Relaxed structures: MgZrTa2O8

One point defect at a time was put into MgZrTa2O8: O vacancy (site 1 of 4); O vacancy (site 4 of 4); H interstitial. The perfect cell has 24 atoms. Its lattice was held, and the atoms relaxed.

MgZrTa2O8 (P2), relaxed in r2SCAN:
{"group": "P2", "cell": {"a": 4.802, "b": 5.702, "c": 5.097, "beta": 91.62}, "sites": [["Mg", "1c", 0.5, 0.1782, 0], ["O", "2e", 0.2145, 0.3956, 0.1875], ["O", "2e", 0.2212, 0.6111, 0.682], ["O", "2e", 0.2619, 0.8818, 0.1572], ["O", "2e", 0.2668, 0.1162, 0.6564], ["Ta", "1a", 0, 0.6681, 0], ["Ta", "1b", 0, 0.3168, 0.5], ["Zr", "1d", 0.5, 0.8277, 0.5]]}

MgZrTa2O8 (P2), relaxed in r2SCAN+D3(BJ):
{"group": "P2", "cell": {"a": 4.792, "b": 5.681, "c": 5.084, "beta": 91.62}, "sites": [["Mg", "1c", 0.5, 0.1785, 0], ["O", "2e", 0.2159, 0.3961, 0.1878], ["O", "2e", 0.2214, 0.6101, 0.6824], ["O", "2e", 0.2617, 0.8835, 0.1575], ["O", "2e", 0.2668, 0.1151, 0.6576], ["Ta", "1a", 0, 0.6688, 0], ["Ta", "1b", 0, 0.3161, 0.5], ["Zr", "1d", 0.5, 0.8269, 0.5]]}

A neutral O vacancy (site 1 of 4) in MgZrTa2O8 (P2), 24-atom cell, relaxed in r2SCAN:
23
Lattice="-4.4431 0 -5.2829 5.1526 0 -4.8864 4.7978 -5.7023 0.1982" pbc="T T T"
O 4.067 -3.44 -9.091
O 1.943 -2.203 -8.506
Zr 0.581 -0.962 -7.621
Ta 2.929 -3.88 -7.537
O 4.184 -4.997 -6.703
O -0.837 -2.134 -6.727
O 3.932 -2.215 -6.536
O 1.777 -3.426 -6
O 6.594 -3.442 -5.811
O 1.583 -0.658 -5.805
Ta -2.006 -1.869 -5.211
Mg 0.338 -4.664 -5.113
Ta 2.757 -1.905 -4.967
Mg 5.155 -4.689 -4.883
O -0.833 -0.662 -4.312
O 3.985 -0.7 -4.114
O 3.642 -3.527 -3.991
O 1.559 -2.281 -3.403
O 6.153 -5.049 -3.085
Ta 2.5 -3.983 -2.469
Zr 0.187 -0.991 -2.53
O 3.758 -5.055 -1.603
O 1.196 -0.646 -0.742

A neutral O vacancy (site 1 of 4) in MgZrTa2O8 (P2), 24-atom cell, relaxed in PBEsol:
23
Lattice="-4.4382 0 -5.2703 5.1504 0 -4.8777 4.7943 -5.6885 0.1963" pbc="T T T"
O 4.064 -3.429 -9.074
O 1.938 -2.199 -8.493
Zr 0.576 -0.973 -7.6
Ta 2.931 -3.868 -7.523
O 4.187 -4.994 -6.698
O -0.846 -2.147 -6.726
O 3.933 -2.211 -6.524
O 1.776 -3.408 -5.989
O 6.584 -3.428 -5.798
O 1.587 -0.642 -5.805
Ta -2.009 -1.862 -5.196
Mg 0.361 -4.654 -5.073
Ta 2.752 -1.898 -4.96
Mg 5.154 -4.673 -4.878
O -0.823 -0.658 -4.305
O 3.987 -0.705 -4.099
O 3.636 -3.522 -3.983
O 1.555 -2.277 -3.399
O 6.145 -5.041 -3.077
Ta 2.508 -3.964 -2.456
Zr 0.187 -0.99 -2.526
O 3.757 -5.048 -1.599
O 1.197 -0.638 -0.75

A neutral O vacancy (site 1 of 4) in MgZrTa2O8 (P2), 24-atom cell, relaxed in r2SCAN+D3(BJ):
23
Lattice="-4.4342 0 -5.2694 5.1418 0 -4.8736 4.788 -5.6806 0.1979" pbc="T T T"
O 4.064 -3.425 -9.067
O 1.937 -2.201 -8.488
Zr 0.583 -0.96 -7.601
Ta 2.922 -3.868 -7.517
O 4.176 -4.983 -6.68
O -0.835 -2.132 -6.713
O 3.924 -2.212 -6.517
O 1.766 -3.409 -5.986
O 6.573 -3.427 -5.797
O 1.583 -0.644 -5.792
Ta -2 -1.859 -5.199
Mg 0.337 -4.646 -5.099
Ta 2.752 -1.895 -4.951
Mg 5.144 -4.668 -4.869
O -0.832 -0.65 -4.299
O 3.978 -0.688 -4.102
O 3.638 -3.514 -3.98
O 1.552 -2.28 -3.397
O 6.141 -5.037 -3.082
Ta 2.49 -3.977 -2.464
Zr 0.187 -0.991 -2.522
O 3.75 -5.041 -1.594
O 1.195 -0.633 -0.741

A neutral O vacancy (site 4 of 4) in MgZrTa2O8 (P2), 24-atom cell, relaxed in r2SCAN:
23
Lattice="-4.4431 0 -5.2829 5.1526 0 -4.8864 4.7978 -5.7023 0.1982" pbc="T T T"
O 4.089 -3.429 -9.069
O 1.967 -2.221 -8.46
Zr 0.493 -1.041 -7.671
Ta 2.957 -3.903 -7.533
O 4.18 -5.058 -6.701
O -0.862 -2.213 -6.7
O 3.962 -2.245 -6.498
O 1.861 -3.494 -5.935
O 6.555 -3.412 -5.753
O 1.495 -0.734 -5.837
Ta -2.056 -1.872 -5.185
Mg 0.358 -4.665 -5.1
Ta 2.741 -1.911 -4.97
Mg 5.244 -4.799 -4.949
O -0.875 -0.615 -4.325
O 3.958 -0.686 -4.177
O 1.541 -2.191 -3.383
O 1.357 -5.037 -3.317
O 6.169 -5.03 -3.11
Zr 0.134 -0.948 -2.535
Ta 2.503 -3.86 -2.447
O 3.813 -4.964 -1.645
O 1.191 -0.656 -0.758

A neutral O vacancy (site 4 of 4) in MgZrTa2O8 (P2), 24-atom cell, relaxed in PBEsol:
23
Lattice="-4.4382 0 -5.2703 5.1504 0 -4.8777 4.7943 -5.6885 0.1963" pbc="T T T"
O 4.093 -3.415 -9.049
O 1.971 -2.218 -8.436
Zr 0.48 -1.051 -7.672
Ta 2.957 -3.894 -7.519
O 4.18 -5.058 -6.698
O -0.849 -2.216 -6.671
O 3.97 -2.243 -6.482
O 1.872 -3.487 -5.913
O 1.487 -0.734 -5.833
O 6.552 -3.407 -5.739
Ta -2.052 -1.866 -5.171
Mg 0.363 -4.648 -5.089
Ta 2.737 -1.89 -4.973
Mg 5.223 -4.776 -4.935
O -0.875 -0.605 -4.309
O 3.956 -0.665 -4.182
O 1.55 -2.189 -3.379
O 1.359 -5.031 -3.301
O 6.161 -5.025 -3.103
Zr 0.138 -0.951 -2.534
Ta 2.5 -3.848 -2.432
O 3.814 -4.956 -1.649
O 1.189 -0.654 -0.764

A neutral O vacancy (site 4 of 4) in MgZrTa2O8 (P2), 24-atom cell, relaxed in r2SCAN+D3(BJ):
23
Lattice="-4.4342 0 -5.2694 5.1418 0 -4.8736 4.788 -5.6806 0.1979" pbc="T T T"
O 4.087 -3.412 -9.043
O 1.963 -2.217 -8.44
Zr 0.492 -1.039 -7.651
Ta 2.95 -3.892 -7.513
O 4.17 -5.045 -6.678
O -0.856 -2.212 -6.681
O 3.957 -2.245 -6.476
O 1.846 -3.476 -5.923
O 1.494 -0.722 -5.823
O 6.537 -3.396 -5.741
Ta -2.051 -1.861 -5.173
Mg 0.356 -4.647 -5.087
Ta 2.735 -1.9 -4.956
Mg 5.229 -4.772 -4.933
O -0.875 -0.6 -4.312
O 3.95 -0.675 -4.166
O 1.538 -2.188 -3.376
O 1.354 -5.025 -3.312
O 6.155 -5.016 -3.107
Zr 0.133 -0.95 -2.529
Ta 2.502 -3.85 -2.442
O 3.806 -4.953 -1.634
O 1.191 -0.645 -0.76

A neutral H interstitial in MgZrTa2O8 (P2), 24-atom cell, relaxed in r2SCAN:
25
Lattice="-4.4431 0 -5.2829 5.1526 0 -4.8864 4.7978 -5.7023 0.1982" pbc="T T T"
O 4.21 -3.472 -9.03
O 1.931 -2.27 -8.455
O 6.463 -5.074 -8.162
Zr 0.514 -0.994 -7.575
Ta 2.823 -3.898 -7.4
O 4.108 -5.057 -6.651
O 3.864 -2.249 -6.542
O 1.703 -3.521 -5.917
O 1.508 -0.716 -5.806
O 6.59 -3.498 -5.685
Ta -2.132 -1.888 -5.203
Mg 0.318 -4.846 -5.078
Mg 5.12 -4.718 -4.878
Ta 2.728 -1.916 -4.919
O -0.885 -0.727 -4.333
O 3.905 -0.688 -4.1
O 3.678 -3.49 -3.979
H -0.118 -3.042 -3.809
O 1.41 -2.307 -3.401
O 6.138 -5.035 -3.113
Zr 0.097 -0.88 -2.526
Ta 2.515 -3.882 -2.43
O 3.736 -5.044 -1.555
O 3.49 -2.223 -1.495
O 1.126 -0.673 -0.73

A neutral H interstitial in MgZrTa2O8 (P2), 24-atom cell, relaxed in PBEsol:
25
Lattice="-4.4382 0 -5.2703 5.1504 0 -4.8777 4.7943 -5.6885 0.1963" pbc="T T T"
O 4.218 -3.448 -9.004
O 1.929 -2.269 -8.442
O 6.46 -5.075 -8.145
Zr 0.516 -0.997 -7.565
Ta 2.834 -3.885 -7.394
O 4.112 -5.055 -6.646
O 3.867 -2.243 -6.526
O 1.707 -3.513 -5.908
O 1.504 -0.713 -5.798
O 6.588 -3.492 -5.67
Ta -2.125 -1.884 -5.19
Mg 0.314 -4.829 -5.064
Mg 5.115 -4.709 -4.871
Ta 2.721 -1.918 -4.913
O -0.88 -0.716 -4.323
O 3.896 -0.686 -4.086
O 3.675 -3.482 -3.971
H -0.083 -3.005 -3.795
O 1.385 -2.316 -3.403
O 6.136 -5.032 -3.104
Zr 0.092 -0.87 -2.518
Ta 2.507 -3.869 -2.427
O 3.731 -5.035 -1.554
O 3.49 -2.221 -1.49
O 1.124 -0.672 -0.73

A neutral H interstitial in MgZrTa2O8 (P2), 24-atom cell, relaxed in r2SCAN+D3(BJ):
25
Lattice="-4.4342 0 -5.2694 5.1418 0 -4.8736 4.788 -5.6806 0.1979" pbc="T T T"
O 4.203 -3.457 -9.005
O 1.926 -2.267 -8.434
O 6.451 -5.061 -8.147
Zr 0.514 -0.996 -7.557
Ta 2.817 -3.888 -7.381
O 4.099 -5.045 -6.63
O 3.858 -2.245 -6.524
O 1.693 -3.505 -5.902
O 1.505 -0.703 -5.791
O 6.57 -3.483 -5.671
Ta -2.127 -1.877 -5.189
Mg 0.315 -4.824 -5.064
Mg 5.109 -4.7 -4.866
Ta 2.721 -1.906 -4.906
O -0.882 -0.713 -4.323
O 3.896 -0.677 -4.086
O 3.677 -3.475 -3.968
H -0.111 -3.029 -3.798
O 1.402 -2.303 -3.395
O 6.127 -5.022 -3.111
Zr 0.096 -0.878 -2.518
Ta 2.508 -3.87 -2.424
O 3.726 -5.029 -1.545
O 3.484 -2.219 -1.489
O 1.126 -0.662 -0.73
